Relaxed structures: VMoP2

One point defect at a time was put into VMoP2: V vacancy; P-on-Mo antisite. The perfect cell has 36 atoms. Its lattice was held, and the atoms relaxed.

VMoP2 (P-3m1), relaxed in r2SCAN (VASP):
{"group": "P-3m1", "cell": {"a": 3.174, "c": 6.331}, "sites": [["Mo", "1b", 0, 0, 0.5], ["P", "2d", "1/3", "2/3", 0.7591], ["V", "1a", 0, 0, 0]]}

VMoP2 (P-3m1), relaxed in PBEsol (VASP):
{"group": "P-3m1", "cell": {"a": 3.134, "c": 6.341}, "sites": [["Mo", "1b", 0, 0, 0.5], ["P", "2d", "1/3", "2/3", 0.7594], ["V", "1a", 0, 0, 0]]}

A neutral V vacancy in VMoP2 (P-3m1), 36-atom cell, relaxed in r2SCAN (VASP):
{"group": "R-3m", "cell": {"a": 9.523, "c": 18.994}, "sites": [["Mo", "3b", 0, 0, 0.5], ["Mo", "6c", 0, 0, 0.1634], ["Mo", "18g", 0, 0.3344, 0.5], ["P", "18h", 0.109, 0.2181, 0.921], ["P", "18h", 0.11, 0.555, 0.253], ["P", "18h", 0.1111, 0.2222, 0.2527], ["V", "6c", 0, 0, 0.3323], ["V", "18f", 0, 0.3369, 0]]}

A neutral V vacancy in VMoP2 (P-3m1), 36-atom cell, relaxed in PBEsol (VASP):
{"group": "R-3m", "cell": {"a": 9.403, "c": 19.024}, "sites": [["Mo", "3b", 0, 0, 0.5], ["Mo", "6c", 0, 0, 0.1642], ["Mo", "18g", 0, 0.3349, 0.5], ["P", "18h", 0.108, 0.2161, 0.9217], ["P", "18h", 0.1096, 0.5548, 0.2528], ["P", "18h", 0.1109, 0.2218, 0.2528], ["V", "6c", 0, 0, 0.3327], ["V", "18f", 0, 0.3366, 0]]}

A neutral P-on-Mo antisite in VMoP2 (P-3m1), 36-atom cell, relaxed in r2SCAN (VASP):
{"group": "R3m", "cell": {"a": 9.523, "c": 18.994}, "sites": [["Mo", "3a", 0, 0, 0.5001], ["Mo", "3a", 0, 0, 0.8325], ["Mo", "18c", 0.0016, 0.3438, 0.1674], ["P", "3a", 0, 0, 0.1323], ["P", "9b", 0.1088, 0.2176, 0.2518], ["P", "9b", 0.1098, 0.2197, 0.5881], ["P", "9b", 0.1108, 0.5554, 0.5868], ["P", "9b", 0.216, 0.4321, 0.7481], ["P", "9b", 0.2214, 0.1107, 0.4141], ["P", "9b", 0.222, 0.4441, 0.4136], ["V", "3a", 0, 0, 0.3312], ["V", "3a", 0, 0, 0.6672], ["V", "3a", 0, 0, 0.9986], ["V", "18c", 0.0028, 0.3361, 0.9994]]}

A neutral P-on-Mo antisite in VMoP2 (P-3m1), 36-atom cell, relaxed in PBEsol (VASP):
{"group": "R3m", "cell": {"a": 9.403, "c": 19.024}, "sites": [["Mo", "3a", 0, 0, 0.5004], ["Mo", "3a", 0, 0, 0.8327], ["Mo", "18c", 0.0014, 0.3421, 0.1674], ["P", "3a", 0, 0, 0.136], ["P", "9b", 0.1073, 0.2146, 0.2509], ["P", "9b", 0.1101, 0.2201, 0.5881], ["P", "9b", 0.1111, 0.2222, 0.9201], ["P", "9b", 0.2158, 0.4315, 0.7472], ["P", "9b", 0.2214, 0.1107, 0.4141], ["P", "9b", 0.2219, 0.4438, 0.4134], ["V", "3a", 0, 0, 0.0001], ["V", "3a", 0, 0, 0.332], ["V", "3a", 0, 0, 0.6672], ["V", "18c", 0.0004, 0.3303, 0.3326]]}
